Relaxed structures: TiMo

In TiMo, every Ti atom was replaced by Nb or W. Each began in the structure of TiMo, and the atoms and the lattice relaxed within its symmetry.

TiMo (P21/m), relaxed in PBEsol:
{"group": "P2_1/m", "cell": {"a": 2.769, "b": 4.487, "c": 5.116, "beta": 102.49}, "sites": [["Mo", "2e", 0.1051, 0.25, 0.3801], ["Ti", "2e", 0.3528, 0.75, 0.1266]]}

TiMo (P21/m), relaxed in r2SCAN:
{"group": "P2_1/m", "cell": {"a": 2.808, "b": 4.512, "c": 5.154, "beta": 102.46}, "sites": [["Mo", "2e", 0.1023, 0.25, 0.381], ["Ti", "2e", 0.3501, 0.75, 0.1273]]}

NbMo (P21/m), relaxed in r2SCAN:
{"group": "P2_1/m", "cell": {"a": 2.83, "b": 4.528, "c": 5.296, "beta": 100.61}, "sites": [["Mo", "2e", 0.1227, 0.25, 0.3775], ["Nb", "2e", 0.3707, 0.75, 0.1284]]}

WMo (P21/m), held on the lattice of TiMo, relaxed in PBEsol:
{"group": "P2_1/m", "cell": {"a": 2.769, "b": 4.487, "c": 5.116, "beta": 102.49}, "sites": [["Mo", "2e", 0.1245, 0.25, 0.3747], ["W", "2e", 0.3739, 0.75, 0.1251]]}

WMo (P21/m), held on the lattice of TiMo, relaxed in r2SCAN:
{"group": "P2_1/m", "cell": {"a": 2.808, "b": 4.512, "c": 5.154, "beta": 102.46}, "sites": [["Mo", "2e", 0.1243, 0.25, 0.3746], ["W", "2e", 0.3736, 0.75, 0.1249]]}
